Relaxed structures: WV2O6

Films of WV2O6 with (100) faces were cut to different thicknesses. Each has the bulk's composition, and bare surfaces. The in-plane lattice was held at the bulk's, and all atoms relaxed.

The (100) surface of WV2O6 (P42/mnm), 4.6 Å film, spin-polarized, relaxed in r2SCAN:
18
Lattice="4.6213 0 0 0 8.865 0 0 0 17.209" pbc="T T F"
O 3.821 1.416 6.381
O 3.821 7.449 6.381
O 4.19 4.433 6.489
W 4.341 0 7.353
V 4.408 2.966 7.531
V 4.408 5.899 7.531
O 0.932 1.42 8.159
O 0.932 7.445 8.159
O 0.874 4.433 8.504
O 3.184 0 8.705
O 3.243 3.013 9.05
O 3.243 5.852 9.05
V 2.098 1.466 9.678
V 2.098 7.399 9.678
W 2.031 4.433 9.856
O 1.879 0 10.72
O 1.51 3.017 10.828
O 1.51 5.848 10.828

The (100) surface of WV2O6 (P42/mnm), 4.6 Å film, spin-polarized, relaxed in PBEsol:
18
Lattice="4.634 0 0 0 8.5808 0 0 0 17.209" pbc="T T F"
O 3.855 1.424 6.369
O 3.855 7.156 6.369
O 4.082 4.29 6.477
W 4.369 0 7.365
V 4.42 2.886 7.543
V 4.42 5.695 7.543
O 0.952 1.398 8.175
O 0.952 7.183 8.175
O 0.897 4.29 8.449
O 3.214 0 8.76
O 3.269 2.892 9.034
O 3.269 5.688 9.034
V 2.103 1.404 9.666
V 2.103 7.177 9.666
W 2.052 4.29 9.844
O 1.765 0 10.732
O 1.538 2.866 10.84
O 1.538 5.715 10.84

The (100) surface of WV2O6 (P42/mnm), 7.0 Å film, spin-polarized, relaxed in r2SCAN:
27
Lattice="4.6213 0 0 0 8.865 0 0 0 19.526" pbc="T T F"
O 4.397 4.433 6.405
O 3.946 1.375 6.479
O 3.946 7.49 6.479
W 4.457 0 7.53
V 4.601 2.978 7.472
V 4.601 5.887 7.472
O 1.067 1.437 8.197
O 1.067 7.428 8.197
O 1.011 4.433 8.435
O 3.314 2.967 8.779
O 3.314 5.898 8.779
O 3.3 0 8.913
V 2.311 1.603 9.763
W 2.311 4.433 9.763
V 2.311 7.262 9.763
O 1.321 0 10.612
O 1.307 2.967 10.747
O 1.307 5.898 10.747
O 3.611 4.433 11.091
O 3.554 1.437 11.329
O 3.554 7.428 11.329
W 0.165 0 11.996
V 0.02 2.978 12.054
V 0.02 5.887 12.054
O 0.675 1.375 13.047
O 0.675 7.49 13.047
O 0.224 4.433 13.121

The (100) surface of WV2O6 (P42/mnm), 7.0 Å film, spin-polarized, relaxed in PBEsol:
27
Lattice="4.634 0 0 0 8.5808 0 0 0 19.526" pbc="T T F"
O 4.058 1.372 6.442
O 4.194 4.29 6.39
O 4.058 7.209 6.442
V 4.612 2.908 7.469
V 4.612 5.673 7.469
W 4.523 0 7.564
O 1.098 1.407 8.232
O 1.098 7.173 8.232
O 1.079 4.29 8.294
O 3.375 2.881 8.788
O 3.375 5.7 8.788
O 3.302 0 8.907
V 2.317 1.593 9.763
W 2.317 4.29 9.763
V 2.317 6.988 9.763
O 1.332 0 10.619
O 1.259 2.881 10.738
O 1.259 5.7 10.738
O 3.555 4.29 11.232
O 3.536 1.407 11.294
O 3.536 7.173 11.294
W 0.111 0 11.962
V 0.022 2.908 12.057
V 0.022 5.673 12.057
O 0.576 1.372 13.084
O 0.44 4.29 13.136
O 0.576 7.209 13.084

The (100) surface of WV2O6 (P42/mnm), 9.3 Å film, spin-polarized, relaxed in PBEsol (doubtful):
36
Lattice="4.634 0 0 0 8.5808 0 0 0 21.843" pbc="T T F"
O 3.95 1.392 6.435
O 4.198 4.29 6.399
O 3.95 7.189 6.435
W 4.41 0 7.518
V 4.545 2.915 7.506
V 4.545 5.666 7.506
O 1.005 1.404 8.199
O 1.005 7.177 8.199
O 1 4.29 8.367
O 3.182 0 8.835
O 3.268 2.879 8.783
O 3.268 5.701 8.783
V 2.211 1.571 9.756
W 2.271 4.29 9.843
V 2.211 7.01 9.756
O 1.25 0 10.608
O 1.194 2.864 10.718
O 1.194 5.717 10.718
O 3.511 1.426 11.125
O 3.511 7.155 11.125
O 3.567 4.29 11.235
W 4.588 0 12
V 4.528 2.719 12.087
V 4.528 5.861 12.087
O 0.865 4.29 13.007
O 0.951 1.411 13.06
O 0.951 7.17 13.06
O 3.317 0 13.476
O 3.322 2.886 13.644
O 3.322 5.694 13.644
V 2.228 1.376 14.337
W 2.093 4.29 14.325
V 2.228 7.205 14.337
O 1.881 0 15.444
O 1.633 2.899 15.408
O 1.633 5.682 15.408
